Crystal record: Nb2WMoSe8 (Pmm2)

The starting structure is that of WSe2 (P6_3/mmc), with 1/2 of the W replaced by Nb and 1/4 of the W replaced by Mo in one ordered arrangement.

We optimised the atoms and lattice with plane-wave r2SCAN+D3(BJ) in VASP, keeping the symmetry. For comparison we relaxed it with PBE+D3(BJ) (VASP).

Computing times, on virtual CPUs of a shared server
Method | k-points | One run
r2SCAN+D3(BJ) (VASP) | 10×3×6 | not given
r2SCAN+D3(BJ) (GPAW) | 10×3×6 | 4.6 min on 8 CPUs
PBE+D3(BJ) (VASP) | 10×3×6 | not given
r2SCAN+rVV10 (VASP) | 10×3×6 | not given
One run is the wall time to compute the 12-atom cell from scratch, at fixed geometry with those k-points, plus any analysis of its bands, orbitals and charges, which differs between methods.

The density of states is a broadened average over interpolated bands, and can be 20% or more from the value at the Fermi level itself. The k-mesh alone can make changes of about 3% in the density of states, so its trend here is hardly resolved.

Formation energy (eV/atom): r2SCAN+D3(BJ) gives −0.824, PBE+D3(BJ) gives −0.726
Volume per atom (Å³): r2SCAN+D3(BJ) gives 21.23, PBE+D3(BJ) gives 20.36
Density of states within 0.4 eV of E_F (states/eV per atom): r2SCAN+D3(BJ) gives 0.44, PBE+D3(BJ) gives 0.48

It has no band gap in r2SCAN+D3(BJ). The tight-binding model GFN1-xTB disagrees on the volume per atom, giving 18.41 Å³.

{"space_group": "Pmm2 (No. 25)", "abc_angstrom": [3.384, 12.854, 5.858], "angles": [90, 90, 90], "sites": [["Se", "2g", 0, 0.3679, 0.3376], ["Se", "2h", 0.5, 0.1304, 0.1623], ["Se", "2h", 0.5, 0.374, 0.8304], ["Se", "2g", 0, 0.1268, 0.67], ["Nb", "1d", 0.5, 0.5, 0.1789], ["Nb", "1a", 0, 0, 0.3266], ["Mo", "1c", 0.5, 0, 0.837], ["W", "1b", 0, 0.5, 0.6567]]}